Relaxed structures: Rb2NaFeF6

In Rb2NaFeF6, every Rb atom was replaced by K or Cs. Each began in the structure of Rb2NaFeF6, and the atoms and the lattice relaxed within its symmetry.

Rb2NaFeF6 (Fm-3m), spin-polarized, relaxed in PBE (VASP):
{"group": "Fm-3m", "cell": {"a": 8.614}, "sites": [["F", "24e", 0, 0, 0.2291], ["Fe", "4a", 0, 0, 0], ["Na", "4b", 0, 0, 0.5], ["Rb", "8c", 0.25, 0.25, 0.25]]}

Rb2NaFeF6 (Fm-3m), spin-polarized, relaxed in PBEsol (GPAW):
{"group": "Fm-3m", "cell": {"a": 8.433}, "sites": [["F", "24e", 0, 0, 0.2316], ["Fe", "4a", 0, 0, 0], ["Na", "4b", 0, 0, 0.5], ["Rb", "8c", 0.25, 0.25, 0.25]]}

Rb2NaFeF6 (Fm-3m), spin-polarized, relaxed in BLYP (SIESTA):
{"group": "Fm-3m", "cell": {"a": 8.64}, "sites": [["F", "24e", 0, 0, 0.2302], ["Fe", "4a", 0, 0, 0], ["Na", "4b", 0, 0, 0.5], ["Rb", "8c", 0.25, 0.25, 0.25]]}

K2NaFeF6 (Fm-3m), spin-polarized, relaxed in PBE (VASP):
{"group": "Fm-3m", "cell": {"a": 8.462}, "sites": [["F", "24e", 0, 0, 0.2319], ["Fe", "4a", 0, 0, 0], ["K", "8c", 0.25, 0.25, 0.25], ["Na", "4b", 0, 0, 0.5]]}

K2NaFeF6 (Fm-3m), spin-polarized, relaxed in PBEsol (GPAW):
{"group": "Fm-3m", "cell": {"a": 8.303}, "sites": [["F", "24e", 0, 0, 0.234], ["Fe", "4a", 0, 0, 0], ["K", "8c", 0.25, 0.25, 0.25], ["Na", "4b", 0, 0, 0.5]]}

Cs2NaFeF6 (Fm-3m), spin-polarized, relaxed in PBE (VASP):
{"group": "Fm-3m", "cell": {"a": 8.873}, "sites": [["Cs", "8c", 0.25, 0.25, 0.25], ["F", "24e", 0, 0, 0.2239], ["Fe", "4a", 0, 0, 0], ["Na", "4b", 0, 0, 0.5]]}

Cs2NaFeF6 (Fm-3m), spin-polarized, relaxed in PBEsol (GPAW):
{"group": "Fm-3m", "cell": {"a": 8.665}, "sites": [["Cs", "8c", 0.25, 0.25, 0.25], ["F", "24e", 0, 0, 0.227], ["Fe", "4a", 0, 0, 0], ["Na", "4b", 0, 0, 0.5]]}

Cs2NaFeF6 (Fm-3m), spin-polarized, relaxed in BLYP (SIESTA):
{"group": "Fm-3m", "cell": {"a": 8.895}, "sites": [["Cs", "8c", 0.25, 0.25, 0.25], ["F", "24e", 0, 0, 0.2254], ["Fe", "4a", 0, 0, 0], ["Na", "4b", 0, 0, 0.5]]}

K2NaFeF6 (Fm-3m), held on the lattice of Rb2NaFeF6, spin-polarized, relaxed in PBE (VASP):
{"group": "Fm-3m", "cell": {"a": 8.614}, "sites": [["F", "24e", 0, 0, 0.2293], ["Fe", "4a", 0, 0, 0], ["K", "8c", 0.25, 0.25, 0.25], ["Na", "4b", 0, 0, 0.5]]}

K2NaFeF6 (Fm-3m), held on the lattice of Rb2NaFeF6, spin-polarized, relaxed in PBEsol (GPAW):
{"group": "Fm-3m", "cell": {"a": 8.433}, "sites": [["F", "24e", 0, 0, 0.2318], ["Fe", "4a", 0, 0, 0], ["K", "8c", 0.25, 0.25, 0.25], ["Na", "4b", 0, 0, 0.5]]}
